Relaxed structures: Sn2Si7C

Biaxial strain was applied to Sn2Si7C in the (001) plane. Positive strain is tensile. Indices refer to the conventional cell of the ordered crystal (P1). The atoms and the rest of the lattice relaxed, so that the only stress is the imposed one.

Sn2Si7C (P1), -2.4% biaxial strain in the (001) plane, relaxed in r2SCAN (VASP):
10
Lattice="-3.73 0.0006 -0.0001 0.0009 -5.315 0.0018 1.8648 2.6229 9.7872" pbc="T T T"
Si 0.001 -2.671 0.16
Sn -1.866 0.035 2.178
Si -0.001 -1.633 2.298
C 0.001 -2.607 3.945
Si -1.864 -3.558 4.076
Si 0.001 -1.344 5.381
Si -1.864 0.035 5.694
Sn 0 -2.655 7.592
Si -1.865 0.999 7.839
Si 0 -1.387 9.781

Sn2Si7C (P1), -2.4% biaxial strain in the (001) plane, relaxed in PBEsol (VASP) (doubtful: it relaxed to a cell whose proportions differ from the given one's by over 8%):
10
Lattice="-3.6982 0.0009 -0.0005 0.0013 -5.303 0.0011 1.8499 2.6181 9.8134" pbc="T T T"
Si 0.001 -2.668 0.17
Sn -1.851 0.059 2.212
Si -0.002 -1.655 2.315
C 0.002 -2.615 3.959
Si -1.846 -3.507 4.102
Si 0.002 -1.335 5.371
Si -1.847 0.053 5.692
Sn 0.002 -2.633 7.585
Si -1.849 0.966 7.86
Si 0.002 -1.41 9.804

Sn2Si7C (P1), -1.2% biaxial strain in the (001) plane, relaxed in r2SCAN (VASP):
10
Lattice="-3.7759 0.0006 0.0001 0.0009 -5.3804 0.0013 1.8873 2.6563 9.7252" pbc="T T T"
Si 0.001 -2.713 0.153
Sn -1.888 0.023 2.161
Si 0 -1.643 2.279
C 0 -2.632 3.92
Si -1.887 -3.606 4.048
Si 0 -1.359 5.354
Si -1.888 0.027 5.656
Sn 0 -2.701 7.553
Si -1.889 1.029 7.787
Si 0.001 -1.387 9.721

Sn2Si7C (P1), -1.2% biaxial strain in the (001) plane, relaxed in PBEsol (VASP) (doubtful: it relaxed to a cell whose proportions differ from the given one's by over 8%):
10
Lattice="-3.7437 0.0009 -0.0001 0.0013 -5.3682 0.0007 1.8715 2.6513 9.7153" pbc="T T T"
Si 0.001 -2.71 0.164
Sn -1.872 0.039 2.191
Si 0 -1.655 2.287
C 0.001 -2.644 3.917
Si -1.871 -3.552 4.056
Si 0.001 -1.35 5.325
Si -1.871 0.042 5.631
Sn 0.001 -2.686 7.519
Si -1.872 1.002 7.779
Si 0 -1.408 9.71

Sn2Si7C (P1), +1.2% biaxial strain in the (001) plane, relaxed in r2SCAN (VASP):
10
Lattice="-3.8676 0.0006 -0.0002 0.0009 -5.5111 0.0012 1.9338 2.7213 9.619" pbc="T T T"
Si 0 -2.795 0.143
Sn -1.934 0.001 2.13
Si 0 -1.664 2.244
C 0 -2.677 3.875
Si -1.932 -3.704 3.998
Si 0 -1.39 5.312
Si -1.933 0.013 5.592
Sn 0.001 -2.794 7.488
Si -1.934 1.081 7.701
Si 0 -1.396 9.618

Sn2Si7C (P1), +1.2% biaxial strain in the (001) plane, relaxed in PBEsol (VASP) (doubtful: it relaxed to a cell whose proportions differ from the given one's by over 8%):
10
Lattice="-3.8346 0.0009 -0.0001 0.0014 -5.4986 0 1.9169 2.7169 9.5951" pbc="T T T"
Si -1.917 -4.13 0.001
Si 0.001 -2.792 0.152
Si -0.001 -1.674 2.25
Sn -1.918 0.016 2.161
C 0 -2.693 3.869
Si -1.915 -3.644 4
Si 0.001 -1.381 5.274
Si -1.916 0.025 5.552
Sn 0.001 -2.779 7.445
Si -1.917 1.056 7.677

Sn2Si7C (P1), +2.4% biaxial strain in the (001) plane, relaxed in r2SCAN (VASP):
10
Lattice="-3.9135 0.0006 -0.0003 0.0009 -5.5764 0.0013 1.957 2.7535 9.5749" pbc="T T T"
Si 0 -2.836 0.139
Sn -1.957 -0.009 2.116
Si 0 -1.676 2.228
C -0.001 -2.697 3.856
Si -1.953 -3.753 3.977
Si 0.001 -1.406 5.295
Si -1.956 0.008 5.567
Sn 0.001 -2.84 7.462
Si -1.957 1.105 7.666
Si 0 -1.402 9.574

Sn2Si7C (P1), +2.4% biaxial strain in the (001) plane, relaxed in PBEsol (VASP) (doubtful: it relaxed to a cell whose proportions differ from the given one's by over 8%):
10
Lattice="-3.8801 0.001 -0.0001 0.0014 -5.5638 0.0001 1.9396 2.7491 9.5448" pbc="T T T"
Si -1.939 -4.166 0.002
Si 0.001 -2.833 0.146
Sn -1.94 0.006 2.146
Si 0 -1.687 2.233
C 0 -2.716 3.848
Si -1.938 -3.693 3.977
Si 0.001 -1.397 5.255
Si -1.939 0.019 5.522
Sn 0.002 -2.825 7.415
Si -1.94 1.082 7.635

Sn2Si7C (P1), +2.4% biaxial strain in the (001) plane, other dimensions held, relaxed in r2SCAN (VASP):
10
Lattice="-3.9135 0.0006 0.0006 0.0009 -5.5764 0.0009 1.9549 2.754 9.6749" pbc="T T T"
Si -1.956 -4.16 0
Si 0 -2.832 0.14
Sn -1.957 -0.005 2.137
Si 0 -1.678 2.255
C -0.002 -2.693 3.896
Si -1.954 -3.756 4.018
Si -0.001 -1.409 5.349
Si -1.957 0.01 5.628
Sn -0.001 -2.835 7.54
Si -1.959 1.102 7.745

Sn2Si7C (P1), +2.4% biaxial strain in the (001) plane, other dimensions held, relaxed in PBEsol (VASP) (doubtful: it relaxed to a cell whose proportions differ from the given one's by over 8%):
10
Lattice="-3.8801 0.001 -0.0022 0.0014 -5.5638 -0.0015 1.9449 2.7518 9.6547" pbc="T T T"
Si -1.94 -4.17 0
Si 0 -2.828 0.147
Sn -1.94 0.011 2.166
Si 0 -1.688 2.261
C 0.002 -2.71 3.89
Si -1.934 -3.696 4.018
Si 0.004 -1.4 5.313
Si -1.936 0.022 5.588
Sn 0.006 -2.818 7.499
Si -1.936 1.08 7.72
